Relaxed structures: Ge9Si

One point defect at a time was put into Ge9Si: Ge vacancy (site 2 of 9); Si-on-Ge antisite (site 2 of 9); Si interstitial. The perfect cell has 30 atoms. Its lattice was held, and the atoms relaxed.

A neutral Ge vacancy (site 2 of 9) in Ge9Si (Cm), 30-atom cell, relaxed in LDA (GPAW):
29
Lattice="5.9493 -3.4348 0 5.9493 3.4348 0 -1.9831 1.1449 16.1687" pbc="T T T"
Ge -0.024 0.014 2.302
Ge 3.96 -0.026 2.306
Ge 7.952 0.018 2.306
Ge 1.977 -1.141 3.198
Ge 5.96 -1.142 3.184
Ge 3.969 2.279 3.184
Si 1.975 -1.141 5.623
Si 5.958 -1.14 5.612
Si 3.966 2.279 5.612
Ge 3.972 -2.293 6.396
Ge 1.986 1.148 6.419
Ge 5.948 1.141 6.419
Ge 3.982 -2.299 8.886
Ge 5.944 1.135 8.904
Ge 1.989 1.154 8.904
Ge 0.022 -0.013 9.759
Ge 3.954 -0.019 9.759
Ge 7.943 0.02 9.759
Ge 0.064 -0.037 12.241
Ge 3.913 -0.039 12.24
Ge 7.939 0.065 12.24
Ge 5.957 -1.149 13.012
Ge 3.974 2.285 13.012
Ge 1.989 -1.148 13.371
Ge 5.935 -1.128 15.484
Ge 3.944 2.294 15.484
Ge 3.593 -2.074 15.975
Ge 1.961 0.73 15.973
Ge 6.298 1.371 15.973

A neutral Si-on-Ge antisite (site 2 of 9) in Ge9Si (Cm), 30-atom cell, relaxed in LDA (GPAW):
30
Lattice="5.9493 -3.4348 0 5.9493 3.4348 0 -1.9831 1.1449 16.1687" pbc="T T T"
Ge 5.92 -3.418 0.006
Ge 3.966 -0.033 0.006
Ge 7.961 0.017 0.006
Ge -0.003 0.002 2.444
Ge 3.966 -0.006 2.444
Ge 7.937 0.003 2.444
Ge 1.98 -1.143 3.271
Ge 5.952 -1.143 3.268
Ge 3.966 2.287 3.268
Si 1.981 -1.144 5.657
Si 5.951 -1.144 5.654
Si 3.966 2.288 5.654
Ge 3.967 -2.29 6.419
Ge 1.983 1.146 6.425
Ge 5.948 1.145 6.425
Ge 3.969 -2.291 8.864
Ge 1.984 1.147 8.869
Ge 5.948 1.143 8.869
Ge 0.003 -0.002 9.69
Ge 3.963 -0.003 9.69
Ge 7.933 0.004 9.69
Ge 0.005 -0.003 12.127
Ge 3.962 -0.003 12.126
Ge 7.933 0.006 12.126
Ge 5.949 -1.145 12.938
Ge 3.966 2.29 12.938
Ge 1.983 -1.145 12.975
Si 1.983 -1.145 15.371
Ge 5.949 -1.145 15.371
Ge 3.966 2.29 15.371

A neutral Si interstitial in Ge9Si (Cm), 30-atom cell, relaxed in LDA (GPAW):
31
Lattice="5.9493 -3.4348 0 5.9493 3.4348 0 -1.9831 1.1449 16.1687" pbc="T T T"
Ge 3.958 0.008 0.049
Ge 7.921 0.003 0.049
Ge -0.001 0 2.372
Ge 3.974 -0.005 2.474
Ge 7.941 -0.004 2.474
Ge 5.955 -1.179 3.239
Ge 1.956 -1.129 3.226
Ge 3.998 2.302 3.239
Si 5.943 -1.396 5.593
Si 1.77 -1.022 5.581
Si 4.181 2.421 5.593
Ge 3.696 -2.134 6.469
Ge 5.947 0.836 6.472
Ge 2.25 1.301 6.472
Si 0.01 -0.006 6.762
Ge 3.897 -2.25 8.919
Ge 5.948 1.064 8.926
Ge 2.053 1.186 8.926
Ge -0.001 0.001 9.579
Ge 3.964 -0.004 9.815
Ge 7.935 0.004 9.815
Ge 0.003 -0.002 12.072
Ge 3.973 -0.011 12.224
Ge 7.945 0 12.224
Ge 5.963 -1.174 12.975
Ge 1.956 -1.129 12.975
Ge 3.998 2.293 12.975
Ge 1.956 -1.129 15.397
Ge 5.948 -1.142 15.394
Ge 3.963 2.289 15.394
Ge 3.951 -2.281 16.144
